Relaxed structures: SrCaHfIrO6

A uniaxial stress strained SrCaHfIrO6 along [100]. Positive strain is tensile. The atoms and the rest of the lattice relaxed, so that the only stress is the imposed one.

SrCaHfIrO6 (I-4), +0.75% uniaxial strain along [100], spin-polarized, relaxed in PBEsol (VASP):
{"group": "C2", "cell": {"a": 7.879, "b": 8.034, "c": 5.542, "beta": 134.66}, "sites": [["Ca", "2b", 0, 0.2492, 0.5], ["Hf", "2a", 0, 0.5, 0], ["Ir", "2a", 0, 0, 0], ["O", "2a", 0, 0.2474, 0], ["O", "2a", 0, 0.7526, 0], ["O", "4c", 0.1912, 0.0083, 0.4944], ["O", "4c", 0.1975, 0.4917, 0.8871], ["Sr", "2b", 0, 0.7507, 0.5]]}

SrCaHfIrO6 (I-4), +1.5% uniaxial strain along [100], spin-polarized, relaxed in PBEsol (VASP):
{"group": "C2", "cell": {"a": 7.891, "b": 8.026, "c": 5.521, "beta": 134.31}, "sites": [["Ca", "2b", 0, 0.2483, 0.5], ["Hf", "2a", 0, 0.5, 0], ["Ir", "2a", 0, 0, 0], ["O", "2a", 0, 0.2474, 0], ["O", "2a", 0, 0.7526, 0], ["O", "4c", 0.1926, 0.0083, 0.4955], ["O", "4c", 0.1985, 0.4918, 0.8881], ["Sr", "2b", 0, 0.7514, 0.5]]}

SrCaHfIrO6 (I-4), +2.25% uniaxial strain along [100], spin-polarized, relaxed in PBEsol (VASP):
{"group": "C2", "cell": {"a": 7.904, "b": 8.018, "c": 5.5, "beta": 133.97}, "sites": [["Ca", "2b", 0, 0.2474, 0.5], ["Hf", "2a", 0, 0.5, 0], ["Ir", "2a", 0, 0, 0], ["O", "2a", 0, 0.2474, 0], ["O", "2a", 0, 0.7526, 0], ["O", "4c", 0.1939, 0.0083, 0.4965], ["O", "4c", 0.1995, 0.4919, 0.889], ["Sr", "2b", 0, 0.7521, 0.5]]}

SrCaHfIrO6 (I-4), +2.25% uniaxial strain along [100], other dimensions held, spin-polarized, relaxed in PBEsol (VASP):
{"group": "C2", "cell": {"a": 7.956, "b": 8.042, "c": 5.563, "beta": 134.36}, "sites": [["Ca", "2b", 0, 0.7518, 0.5], ["Hf", "2a", 0, 0.5, 0], ["Ir", "2a", 0, 0, 0], ["O", "2a", 0, 0.2474, 0], ["O", "2a", 0, 0.7526, 0], ["O", "4c", 0.1947, 0.9919, 0.8939], ["O", "4c", 0.2008, 0.5079, 0.5088], ["Sr", "2b", 0, 0.2485, 0.5]]}
